Relaxed structures: La6P3As2Bi

In La6P3As2Bi, every La atom was replaced by Y, Ce or Lu. Each began in the structure of La6P3As2Bi, and the atoms and the lattice relaxed within its symmetry.

La6P3As2Bi (C2/m), relaxed in PBEsol (VASP):
{"group": "C2/m", "cell": {"a": 18.858, "b": 4.311, "c": 8.676, "beta": 103.41}, "sites": [["As", "4i", 0.1672, 0.5, 0.3346], ["Bi", "2a", 0, 0, 0], ["La", "4i", 0.001, 0.5, 0.7318], ["La", "4i", 0.1664, 0, 0.5863], ["La", "4i", 0.1737, 0, 0.0841], ["P", "2c", 0, 0, 0.5], ["P", "4i", 0.1659, 0.5, 0.8318]]}

Y6P3As2Bi (C2/m), relaxed in PBEsol (VASP):
{"group": "C2/m", "cell": {"a": 17.768, "b": 4.048, "c": 8.186, "beta": 103.58}, "sites": [["As", "4i", 0.1669, 0.5, 0.3341], ["Bi", "2a", 0, 0, 0], ["P", "2c", 0, 0, 0.5], ["P", "4i", 0.1654, 0.5, 0.8318], ["Y", "4i", 0.0011, 0.5, 0.7289], ["Y", "4i", 0.1666, 0, 0.5868], ["Y", "4i", 0.1749, 0, 0.0841]]}

Lu6P3As2Bi (C2/m), relaxed in PBEsol (VASP):
{"group": "C2/m", "cell": {"a": 17.358, "b": 3.948, "c": 8.005, "beta": 103.63}, "sites": [["As", "4i", 0.1667, 0.5, 0.3339], ["Bi", "2a", 0, 0, 0], ["Lu", "4i", 0.0013, 0.5, 0.727], ["Lu", "4i", 0.1668, 0, 0.5872], ["Lu", "4i", 0.1758, 0, 0.0842], ["P", "2c", 0, 0, 0.5], ["P", "4i", 0.1651, 0.5, 0.8317]]}

Y6P3As2Bi (C2/m), held on the lattice of La6P3As2Bi, relaxed in r2SCAN (VASP):
{"group": "C2/m", "cell": {"a": 19.139, "b": 4.375, "c": 8.807, "beta": 103.4}, "sites": [["As", "4i", 0.168, 0.5, 0.3364], ["Bi", "2a", 0, 0, 0], ["P", "2c", 0, 0, 0.5], ["P", "4i", 0.1687, 0.5, 0.8308], ["Y", "4i", 0.0016, 0.5, 0.7299], ["Y", "4i", 0.1696, 0, 0.5871], ["Y", "4i", 0.1752, 0, 0.0861]]}

Y6P3As2Bi (C2/m), held on the lattice of La6P3As2Bi, relaxed in PBEsol (VASP):
{"group": "C2/m", "cell": {"a": 18.86, "b": 4.309, "c": 8.678, "beta": 103.43}, "sites": [["As", "4i", 0.1675, 0.5, 0.3357], ["Bi", "2a", 0, 0, 0], ["P", "2c", 0, 0, 0.5], ["P", "4i", 0.1678, 0.5, 0.831], ["Y", "4i", 0.0018, 0.5, 0.7281], ["Y", "4i", 0.1689, 0, 0.5872], ["Y", "4i", 0.1756, 0, 0.0854]]}
